Triclinic Rb2Sb2SSe3 from first principles

The starting structure is a calculated one from the Open Quantum Materials Database.

Structure relaxed by r2SCAN in our DFT code. Also run on that structure: the hybrid HSE06 (VASP). Relaxed separately: PBEsol (our DFT code).

Computing times, on virtual CPUs of a shared AMD EPYC server
Method | k-points | One run
r2SCAN (our DFT code) | 4×4×4 | 2.5 min on 1 CPU
PBEsol (our DFT code) | 4×4×4 | 86 s on 1 CPU
r2SCAN+D3(BJ) (VASP) | 4×4×4 | not given
TASK (GPAW) | 4×4×4 | not given
DD-PBE0 (our DFT code) | 2×2×2 | 62 s on 1 CPU
HSE06 (VASP) | 2×2×2 | not given
One run is the wall time to compute the 8-atom cell from scratch, at fixed geometry with those k-points, plus any analysis of its bands, orbitals and charges, which differs between methods. One run of DD-PBE0 (our DFT code) leaves out the run for its permittivity.

Spin-orbit coupling is left out of the properties listed below, though the crystal holds Sb. The formation energy's elemental references include the S8 molecule.

data_Rb2Sb2SSe3
_symmetry_space_group_name_H-M 'P1'
_symmetry_Int_Tables_number 1
_cell_length_a 6.781
_cell_length_b 6.928
_cell_length_c 7.157
_cell_angle_alpha 111.21
_cell_angle_beta 108.54
_cell_angle_gamma 95.17
loop_
_atom_site_label
_atom_site_fract_x
_atom_site_fract_y
_atom_site_fract_z
S1 0.5194 0.0895 0.0349
Se1 0.368 0.2153 0.5325
Se2 0.7853 0.6226 0.4673
Se3 0.9275 0.4689 0.955
Rb1 0.9991 0.9972 0.0054
Rb2 0.3075 0.7038 0.5116
Sb1 0.5664 0.4257 0.0026
Sb2 0.7285 0.2605 0.4886

At 0 K, r2SCAN finds no imaginary vibration at the zone centre, though the machine-learned potential PET-OMAD-S finds a vibration that is very soft or unstable.

Band gap (eV): r2SCAN gives 1.75, HSE06 gives 2.20, PBEsol gives 1.37
Formation energy (eV/atom): r2SCAN gives −0.832, PBEsol gives −0.683
Volume per atom (Å³): r2SCAN gives 36.14, PBEsol gives 34.68
Mean static permittivity: r2SCAN gives 16.1, PBEsol gives 14.9
Bulk modulus (GPa): PBEsol gives 14
Harmonic-mean electron mass (m_e): r2SCAN gives 0.528, PBEsol gives 0.478

In r2SCAN the gap is indirect; the conduction edge is mainly Sb p and Se p.